Er2Fe17C3 (R-3m)

The starting structure is Materials Project mp-1191671.

Method
VASP relaxed the atoms and the lattice in PBE, with PBE PAW potentials (C, Fe_pv, Er_3), a 520 eV cutoff, Gaussian smearing of 0.1 eV and 4×4×4 k-points along the computed cell's own vectors. The spins are collinear and spin–orbit coupling is left out, so no moment has an orbital part. An atom's moment is the part within a sphere round it, so the atoms' moments needn't add up to the cell's. In a test, such moments on V to Ni lay typically 0.2 to 0.4 μB from measured ordered moments.

Computing times, on virtual CPUs of a shared server
Method | k-points | Work | Runs | Total CPU time
PBE (VASP) | 4×4×4 | 1 cell of 22 atoms, relaxed | 2 | 90 min
A total includes any relaxation, mostly from another method's geometry, and further runs for band edges, spin states, other properties or references, whose cells and meshes can differ.

The 4f electrons of Er are frozen in the core, as in Er³⁺, so no computed moment includes theirs. By Hund's rules the free ion has 9 μB, from spin and orbit together, and a crystal's field can lower that. The PBE formation energy is against the pure elements, each relaxed by the same method, and has no fitted corrections. In a test on known compounds, such values lay typically 0.05 eV per atom from measured enthalpies, and over 0.18 in one case of ten. It doesn't show whether the crystal is stable against other compounds.

Results
Net spin moment of the 22-atom cell, without the 4f electrons of Er: PBE gives 34.10 μB
Formation energy: PBE gives −0.091 eV/atom
Volume: PBE gives 12.06 Å³ per atom

In PBE the state given has parallel spins, and no gap or one of under 0.1 eV. Its spins started with sizes of 3 μB on Fe. The crystal was relaxed from a start with parallel spins. No other order was tried, so the true one is left open. The relaxation kept the symmetry of the atoms and their starting spins. Any distortions of under 0.02 Å were then averaged out.

Structure
The crystal is trigonal (R-3m). Its 22-atom cell in POSCAR format:
Er2Fe17C3
1.0
4.2893 2.4764 4.1642
-4.2893 2.4764 4.1642
0 -4.9528 4.1642
C Fe Er
3 17 2
Direct
0.5 0 0.5
0.5 0.5 0
0 0.5 0.5
0 0.5 0
0 0 0.5
0.5 0 0
0.2838 0 0.7162
0.7162 0.2838 0
0 0.7162 0.2838
0.2838 0.7162 0
0 0.2838 0.7162
0.7162 0 0.2838
0.8547 0.344 0.344
0.344 0.8547 0.344
0.344 0.344 0.8547
0.1453 0.656 0.656
0.656 0.1453 0.656
0.656 0.656 0.1453
0.9043 0.9043 0.9043
0.0957 0.0957 0.0957
0.6571 0.6571 0.6571
0.3429 0.3429 0.3429

Spin moments in μB, without the 4f electrons of Er, in the same order of atoms:
PBE: −0.12 −0.12 −0.12 2.44 2.44 2.44 1.73 1.73 1.73 1.73 1.73 1.73 2.15 2.15 2.15 2.15 2.15 2.15 2.60 2.60 −0.32 −0.32